Relaxed structures: Al4PAs3

In Al4PAs3, every Al atom was replaced by Ga or In. Each began in the structure of Al4PAs3, and the atoms and the lattice relaxed within its symmetry.

Al4PAs3 (P-4m2), relaxed in LDA (ABINIT):
{"group": "P-4m2", "cell": {"a": 3.943, "c": 11.141}, "sites": [["Al", "2g", 0, 0.5, 0.1273], ["Al", "2g", 0, 0.5, 0.6186], ["As", "1a", 0, 0, 0], ["As", "2f", 0.5, 0.5, 0.2544], ["P", "1d", 0, 0, 0.5]]}

Ga4PAs3 (P-4m2), relaxed in LDA (ABINIT):
{"group": "P-4m2", "cell": {"a": 3.924, "c": 11.086}, "sites": [["As", "1a", 0, 0, 0], ["As", "2f", 0.5, 0.5, 0.2544], ["Ga", "2g", 0, 0.5, 0.1273], ["Ga", "2g", 0, 0.5, 0.6184], ["P", "1d", 0, 0, 0.5]]}

In4PAs3 (P-4m2), relaxed in LDA (ABINIT):
{"group": "P-4m2", "cell": {"a": 4.227, "c": 11.933}, "sites": [["As", "1a", 0, 0, 0], ["As", "2f", 0.5, 0.5, 0.2542], ["In", "2g", 0, 0.5, 0.1272], ["In", "2g", 0, 0.5, 0.6187], ["P", "1d", 0, 0, 0.5]]}

Ga4PAs3 (P-4m2), held on the lattice of Al4PAs3, relaxed in r2SCAN (VASP):
{"group": "P-4m2", "cell": {"a": 3.978, "c": 11.245}, "sites": [["As", "1a", 0, 0, 0], ["As", "2f", 0.5, 0.5, 0.2543], ["Ga", "2g", 0, 0.5, 0.1272], ["Ga", "2g", 0, 0.5, 0.6185], ["P", "1d", 0, 0, 0.5]]}

Ga4PAs3 (P-4m2), held on the lattice of Al4PAs3, relaxed in LDA (ABINIT):
{"group": "P-4m2", "cell": {"a": 3.943, "c": 11.14}, "sites": [["As", "1a", 0, 0, 0], ["As", "2f", 0.5, 0.5, 0.2544], ["Ga", "2g", 0, 0.5, 0.1273], ["Ga", "2g", 0, 0.5, 0.6184], ["P", "1d", 0, 0, 0.5]]}
